Crystal record: SrPt2ZnIn (I-4m2)

The starting structure is a calculated one from the Alexandria database (agm005018037).

How was it computed?
Our DFT code relaxed the cell in r2SCAN, with our DFT code's soft PAW datasets, plane waves to 500 eV, Gaussian smearing of 0.1 eV. A copy was also relaxed with PBEsol (our DFT code).

Computing times, on virtual CPUs of a shared AMD EPYC server
Method | k-points | One run
r2SCAN (our DFT code) | 9×9×9 | 67 s on 1 CPU
PBEsol (our DFT code) | 9×9×9 | 32 s on 1 CPU
r2SCAN+SOC (our DFT code) | 9×9×9 | 2.1 min on 1 CPU
HSE06 (our DFT code) | 7×7×7 | 66 s on 4 CPUs
M06-SX (VASP) | 8×8×8 | not given
One run is the wall time to compute the 5-atom cell from scratch, at fixed geometry with those k-points, plus any analysis of its bands, orbitals and charges, which differs between methods. M06-SX (VASP) takes its exact exchange from every second k-point along each axis.

The plasma energy is the unscreened one, from the bands' slopes on the Fermi surface, which was sampled on a fine grid of its own, and not on the k-mesh. It is not the plasmon's energy, which is shifted by transitions between bands. Among metals that have been measured, Drude fits to optical data mostly come within 10% of such values for simple and noble metals. They are up to about 40% lower for transition metals and their compounds, and lower still for strongly correlated ones. The mean over directions is a root mean square. Spin-orbit coupling can matter with Pt: in tests on metals with 5d elements, it lowered the plasma energy by 5% typically and 17% at most. The resistivity is only the part that phonons cause in a perfect, ordered crystal, by the Boltzmann equation with harmonic phonons and no thermal expansion. In tests, half of 74 compounds measured 1.1 to 2 times r2SCAN's value, or 1.2 to 2.1 times PBEsol's, in part from their defects. A quarter measured more, carbides often several times as much, and a few about a third less than was computed. Spin-orbit coupling is left out, and can matter with Pt: in tests with Ta, W, Re, Ir and Pt, leaving it out put the resistivity 4 to 36% low. The mean over directions is the inverse of the mean conductivity, and is near a polycrystal's value.

Where are the atoms?
The crystal is tetragonal (I-4m2). Its primitive cell in JSON:
{"lattice_angstrom": [[0.0, -4.2723, 0.0], [-4.2723, 0.0, 0.0], [2.1362, -2.1362, -5.862]], "species": ["Zn", "Sr", "In", "Pt", "Pt"], "fractional": [[0.25, 0.25, 0.5], [0.0, 0.0, 0.0], [0.75, 0.75, 0.5], [0.3874, 0.6126, 0.2253], [0.6126, 0.3874, 0.7747]]}

What is known of its stability?
At 0 K, r2SCAN finds no imaginary vibration in a supercell of 135 atoms.

What does the calculation predict?
Formation energy (eV/atom): r2SCAN gives −0.764, PBEsol gives −0.634
Volume per atom (Å³): r2SCAN gives 21.40, PBEsol gives 20.94
Resistivity from phonons at 300 K (mean over directions), in μΩ cm: r2SCAN gives 11.9, PBEsol gives 11.6
Drude plasma energy (mean over directions), in eV: r2SCAN gives 5.66, PBEsol gives 5.56

It has no band gap in r2SCAN. It has none in HSE06 or M06-SX either.